Relaxed structures: LaCl3

In LaCl3, a fraction x of the La atoms was replaced by Y. Every composition used one cell of 8 atoms with 2 of these sites, and the atoms and the lattice relaxed.

LaCl3 (P63/m), relaxed in vdW-DF-cx (SIESTA):
{"group": "P6_3/m", "cell": {"a": 7.421, "c": 4.375}, "sites": [["Cl", "6h", 0.0867, 0.3832, 0.75], ["La", "2c", "1/3", "2/3", 0.25]]}

LaYCl6 (P-6), relaxed in vdW-DF-cx (SIESTA):
{"group": "P-6", "cell": {"a": 7.354, "c": 4.199}, "sites": [["Cl", "3j", 0.3932, 0.2974, 0], ["Cl", "3k", 0.0766, 0.3771, 0.5], ["La", "1c", "1/3", "2/3", 0], ["Y", "1f", "2/3", "1/3", 0.5]]}

YCl3 (P63/m), unstable to distortion according to a learned potential, relaxed in PBE (Quantum ESPRESSO):
{"group": "P6_3/m", "cell": {"a": 8.884, "c": 3.651}, "sites": [["Cl", "6h", 0.1364, 0.4276, 0.75], ["Y", "2c", "1/3", "2/3", 0.25]]}
